Relaxed structures: Ni3Ag3Sn2

In Ni3Ag3Sn2, every Ni atom was replaced by Co or Pd. Each began in the structure of Ni3Ag3Sn2, and the atoms and the lattice relaxed within its symmetry.

Pd3Ag3Sn2 (Pmm2), held on the lattice of Ni3Ag3Sn2, relaxed in PBE (VASP):
{"group": "Pmm2", "cell": {"a": 4.457, "b": 5.687, "c": 5.114}, "sites": [["Ag", "1c", 0.5, 0, 0.6683], ["Ag", "2g", 0, 0.2532, 0.8427], ["Pd", "1b", 0, 0.5, 0.3496], ["Pd", "2h", 0.5, 0.2499, 0.1642], ["Sn", "1a", 0, 0, 0.3172], ["Sn", "1d", 0.5, 0.5, 0.6509]]}
